Relaxed structures: Mo3ReS8

Biaxial strain was applied to Mo3ReS8 in the (010) plane. Positive strain is tensile. Indices refer to the conventional cell of the ordered crystal (Pmm2). On the hexagonal axes of the simpler crystal in which Mo and Re aren't told apart, (010) is of the type {0001}. The atoms and the rest of the lattice relaxed, so that the only stress is the imposed one.

Mo3ReS8 (Pmm2), -1.6% biaxial strain in the (010) plane, relaxed in r2SCAN+D3(BJ) (VASP):
{"group": "Pmm2", "cell": {"a": 3.112, "b": 12.385, "c": 5.413}, "sites": [["Mo", "1a", 0, 0, 0.8337], ["Mo", "1b", 0, 0.5, 0.1849], ["Mo", "1c", 0.5, 0, 0.3341], ["Re", "1d", 0.5, 0.5, 0.6472], ["S", "2g", 0, 0.1268, 0.1669], ["S", "2g", 0, 0.3775, 0.8338], ["S", "2h", 0.5, 0.127, 0.6672], ["S", "2h", 0.5, 0.3681, 0.3322]]}

Mo3ReS8 (Pmm2), -1.6% biaxial strain in the (010) plane, relaxed in rev-vdW-DF2 (VASP):
{"group": "Pmm2", "cell": {"a": 3.103, "b": 12.409, "c": 5.4}, "sites": [["Mo", "1a", 0, 0, 0.8338], ["Mo", "1b", 0, 0.5, 0.1841], ["Mo", "1c", 0.5, 0, 0.3343], ["Re", "1d", 0.5, 0.5, 0.6476], ["S", "2g", 0, 0.128, 0.1669], ["S", "2g", 0, 0.3756, 0.834], ["S", "2h", 0.5, 0.1283, 0.6673], ["S", "2h", 0.5, 0.3663, 0.3319]]}

Mo3ReS8 (Pmm2), -0.8% biaxial strain in the (010) plane, relaxed in r2SCAN+D3(BJ) (VASP):
{"group": "Pmm2", "cell": {"a": 3.138, "b": 12.334, "c": 5.457}, "sites": [["Mo", "1a", 0, 0, 0.8338], ["Mo", "1b", 0, 0.5, 0.1848], ["Mo", "1c", 0.5, 0, 0.3341], ["Re", "1d", 0.5, 0.5, 0.6474], ["S", "2g", 0, 0.1267, 0.1669], ["S", "2g", 0, 0.378, 0.8336], ["S", "2h", 0.5, 0.1268, 0.6672], ["S", "2h", 0.5, 0.3688, 0.3324]]}

Mo3ReS8 (Pmm2), -0.8% biaxial strain in the (010) plane, relaxed in rev-vdW-DF2 (VASP):
{"group": "Pmm2", "cell": {"a": 3.128, "b": 12.356, "c": 5.444}, "sites": [["Mo", "1a", 0, 0, 0.8336], ["Mo", "1b", 0, 0.5, 0.1848], ["Mo", "1c", 0.5, 0, 0.3341], ["Re", "1d", 0.5, 0.5, 0.6474], ["S", "2g", 0, 0.1279, 0.1667], ["S", "2g", 0, 0.3762, 0.8342], ["S", "2h", 0.5, 0.1281, 0.667], ["S", "2h", 0.5, 0.3668, 0.3321]]}

Mo3ReS8 (Pmm2), +0.8% biaxial strain in the (010) plane, relaxed in r2SCAN+D3(BJ) (VASP):
{"group": "Pmm2", "cell": {"a": 3.188, "b": 12.234, "c": 5.545}, "sites": [["Mo", "1a", 0, 0, 0.8336], ["Mo", "1b", 0, 0.5, 0.1831], ["Mo", "1c", 0.5, 0, 0.334], ["Re", "1d", 0.5, 0.5, 0.65], ["S", "2g", 0, 0.1264, 0.1668], ["S", "2g", 0, 0.3788, 0.8327], ["S", "2h", 0.5, 0.1264, 0.667], ["S", "2h", 0.5, 0.3708, 0.3332]]}

Mo3ReS8 (Pmm2), +0.8% biaxial strain in the (010) plane, relaxed in rev-vdW-DF2 (VASP):
{"group": "Pmm2", "cell": {"a": 3.179, "b": 12.251, "c": 5.531}, "sites": [["Mo", "1a", 0, 0, 0.8337], ["Mo", "1b", 0, 0.5, 0.1845], ["Mo", "1c", 0.5, 0, 0.3341], ["Re", "1d", 0.5, 0.5, 0.648], ["S", "2g", 0, 0.1276, 0.1668], ["S", "2g", 0, 0.3772, 0.8336], ["S", "2h", 0.5, 0.1278, 0.6671], ["S", "2h", 0.5, 0.3681, 0.3323]]}

Mo3ReS8 (Pmm2), +1.6% biaxial strain in the (010) plane, relaxed in r2SCAN+D3(BJ) (VASP):
{"group": "Pmm2", "cell": {"a": 3.214, "b": 12.188, "c": 5.589}, "sites": [["Mo", "1a", 0, 0, 0.8336], ["Mo", "1b", 0, 0.5, 0.1813], ["Mo", "1c", 0.5, 0, 0.3339], ["Re", "1d", 0.5, 0.5, 0.6524], ["S", "2g", 0, 0.1261, 0.1667], ["S", "2g", 0, 0.3792, 0.8318], ["S", "2h", 0.5, 0.1262, 0.667], ["S", "2h", 0.5, 0.3721, 0.3339]]}

Mo3ReS8 (Pmm2), +1.6% biaxial strain in the (010) plane, relaxed in rev-vdW-DF2 (VASP):
{"group": "Pmm2", "cell": {"a": 3.204, "b": 12.199, "c": 5.575}, "sites": [["Mo", "1a", 0, 0, 0.8338], ["Mo", "1b", 0, 0.5, 0.1834], ["Mo", "1c", 0.5, 0, 0.3342], ["Re", "1d", 0.5, 0.5, 0.6492], ["S", "2g", 0, 0.1275, 0.1669], ["S", "2g", 0, 0.3776, 0.8329], ["S", "2h", 0.5, 0.1276, 0.6672], ["S", "2h", 0.5, 0.3691, 0.3326]]}

Mo3ReS8 (Pmm2), +1.6% biaxial strain in the (010) plane, other dimensions held, relaxed in r2SCAN+D3(BJ) (VASP):
{"group": "Pmm2", "cell": {"a": 3.214, "b": 12.28, "c": 5.589}, "sites": [["Mo", "1a", 0, 0, 0.8336], ["Mo", "1b", 0, 0.5, 0.1813], ["Mo", "1c", 0.5, 0, 0.334], ["Re", "1d", 0.5, 0.5, 0.6522], ["S", "2g", 0, 0.1253, 0.1668], ["S", "2g", 0, 0.3801, 0.8318], ["S", "2h", 0.5, 0.1253, 0.667], ["S", "2h", 0.5, 0.3729, 0.3339]]}

Mo3ReS8 (Pmm2), +1.6% biaxial strain in the (010) plane, other dimensions held, relaxed in rev-vdW-DF2 (VASP):
{"group": "Pmm2", "cell": {"a": 3.204, "b": 12.304, "c": 5.575}, "sites": [["Mo", "1a", 0, 0, 0.8338], ["Mo", "1b", 0, 0.5, 0.1836], ["Mo", "1c", 0.5, 0, 0.3342], ["Re", "1d", 0.5, 0.5, 0.649], ["S", "2g", 0, 0.1265, 0.1669], ["S", "2g", 0, 0.3787, 0.833], ["S", "2h", 0.5, 0.1266, 0.6672], ["S", "2h", 0.5, 0.37, 0.3326]]}
